Relaxed structures: GaAlN2

In GaAlN2, one N atom in 16 (next to 1 Al and 3 Ga) was replaced by C or O. All runs used one cell of 32 atoms, in which the atoms and the lattice relaxed.

C substituting for N (next to 1 Al and 3 Ga) in GaAlN2 (P3m1), 1 in 16, relaxed in PBEsol (VASP):
{"group": "P3m1", "cell": {"a": 6.292, "c": 10.268}, "sites": [["Al", "1a", 0, 0, 0.74], ["Al", "1b", "1/3", "2/3", 0.5031], ["Al", "3d", 0.3342, 0.1671, 0.5007], ["Al", "3d", 0.5007, 0.0013, 0.745], ["C", "1a", 0, 0, 0.9303], ["Ga", "1a", 0, 0, 0.2526], ["Ga", "1b", "1/3", "2/3", 0.9966], ["Ga", "3d", 0.0013, 0.5007, 0.2541], ["Ga", "3d", 0.3332, 0.1666, 0.0003], ["N", "1a", 0, 0, 0.4443], ["N", "1b", "1/3", "2/3", 0.1875], ["N", "1b", "1/3", "2/3", 0.6888], ["N", "3d", 0.0014, 0.5007, 0.4445], ["N", "3d", 0.3357, 0.1679, 0.1908], ["N", "3d", 0.3361, 0.168, 0.6849], ["N", "3d", 0.5005, 0.0009, 0.932]]}

O substituting for N (next to 1 Al and 3 Ga) in GaAlN2 (P3m1), 1 in 16, relaxed in PBEsol (VASP):
{"group": "P3m1", "cell": {"a": 6.313, "c": 10.236}, "sites": [["Al", "1a", 0, 0, 0.7385], ["Al", "1b", "1/3", "2/3", 0.5027], ["Al", "3d", 0.0003, 0.5001, 0.7451], ["Al", "3d", 0.3342, 0.1671, 0.5014], ["Ga", "1a", 0, 0, 0.2528], ["Ga", "1b", "1/3", "2/3", 0.9983], ["Ga", "3d", 0.0007, 0.5004, 0.2539], ["Ga", "3d", 0.3406, 0.1703, 0.999], ["N", "1a", 0, 0, 0.4459], ["N", "1b", "1/3", "2/3", 0.1893], ["N", "1b", "1/3", "2/3", 0.6888], ["N", "3d", 0.0006, 0.5003, 0.9315], ["N", "3d", 0.0008, 0.5004, 0.4462], ["N", "3d", 0.3336, 0.1668, 0.1893], ["N", "3d", 0.334, 0.167, 0.6877], ["O", "1a", 0, 0, 0.9215]]}
